Relaxed structures: Gd3YO6

In Gd3YO6, one Y atom in 4 (site 2 of 2) was replaced by Al or Pb. All runs used one cell of 40 atoms, in which the atoms and the lattice relaxed.

Gd3YO6 (R-3), spin-polarized, relaxed in PBEsol:
{"group": "R-3", "cell": {"a": 9.656, "c": 11.33}, "sites": [["Gd", "18f", 0.0386, 0.2657, 0.2097], ["O", "18f", 0.0271, 0.2175, 0.404], ["O", "18f", 0.028, 0.1869, 0.8716], ["Y", "3a", 0, 0, 0], ["Y", "3b", 0, 0, 0.5]]}

Gd3YO6 (R-3), spin-polarized, relaxed in r2SCAN:
{"group": "R-3", "cell": {"a": 9.727, "c": 11.404}, "sites": [["Gd", "18f", 0.0386, 0.2657, 0.2096], ["O", "18f", 0.0268, 0.2168, 0.4036], ["O", "18f", 0.0279, 0.1869, 0.8719], ["Y", "3a", 0, 0, 0], ["Y", "3b", 0, 0, 0.5]]}

Al substituting for Y (site 2 of 2) in Gd3YO6 (R-3), 1 in 4, spin-polarized, relaxed in PBEsol:
{"group": "R-3", "cell": {"a": 9.527, "c": 22.605}, "sites": [["Al", "3a", 0, 0, 0], ["Gd", "18f", 0.0375, 0.2586, 0.1437], ["Gd", "18f", 0.0441, 0.2775, 0.6441], ["O", "18f", 0.0219, 0.1886, 0.0468], ["O", "18f", 0.025, 0.1863, 0.3186], ["O", "18f", 0.0289, 0.1887, 0.8104], ["O", "18f", 0.029, 0.2221, 0.5477], ["Y", "3b", 0, 0, 0.5], ["Y", "6c", 0, 0, 0.2542]]}

Al substituting for Y (site 2 of 2) in Gd3YO6 (R-3), 1 in 4, spin-polarized, relaxed in r2SCAN:
{"group": "R-3", "cell": {"a": 9.592, "c": 22.739}, "sites": [["Al", "3a", 0, 0, 0], ["Gd", "18f", 0.0374, 0.2583, 0.1436], ["Gd", "18f", 0.0443, 0.2779, 0.6442], ["O", "18f", 0.0215, 0.1871, 0.0468], ["O", "18f", 0.0247, 0.1863, 0.3184], ["O", "18f", 0.0288, 0.1887, 0.8101], ["O", "18f", 0.029, 0.2218, 0.5479], ["Y", "3b", 0, 0, 0.5], ["Y", "6c", 0, 0, 0.2543]]}

Pb substituting for Y (site 2 of 2) in Gd3YO6 (R-3), 1 in 4, spin-polarized, relaxed in PBEsol:
{"group": "R-3", "cell": {"a": 9.678, "c": 22.744}, "sites": [["Gd", "18f", 0.0373, 0.2634, 0.645], ["Gd", "18f", 0.0386, 0.2668, 0.1458], ["O", "18f", 0.0267, 0.2271, 0.0485], ["O", "18f", 0.0268, 0.2168, 0.5479], ["O", "18f", 0.0278, 0.1863, 0.815], ["O", "18f", 0.0289, 0.1869, 0.3135], ["Pb", "3a", 0, 0, 0], ["Y", "3b", 0, 0, 0.5], ["Y", "6c", 0, 0, 0.2494]]}

Pb substituting for Y (site 2 of 2) in Gd3YO6 (R-3), 1 in 4, spin-polarized, relaxed in r2SCAN:
{"group": "R-3", "cell": {"a": 9.742, "c": 22.911}, "sites": [["Gd", "18f", 0.0376, 0.2638, 0.6451], ["Gd", "18f", 0.0386, 0.2666, 0.1459], ["O", "18f", 0.0258, 0.2247, 0.0488], ["O", "18f", 0.0263, 0.2163, 0.5481], ["O", "18f", 0.0278, 0.1864, 0.8146], ["O", "18f", 0.0286, 0.1868, 0.3135], ["Pb", "3a", 0, 0, 0], ["Y", "3b", 0, 0, 0.5], ["Y", "6c", 0, 0, 0.2496]]}
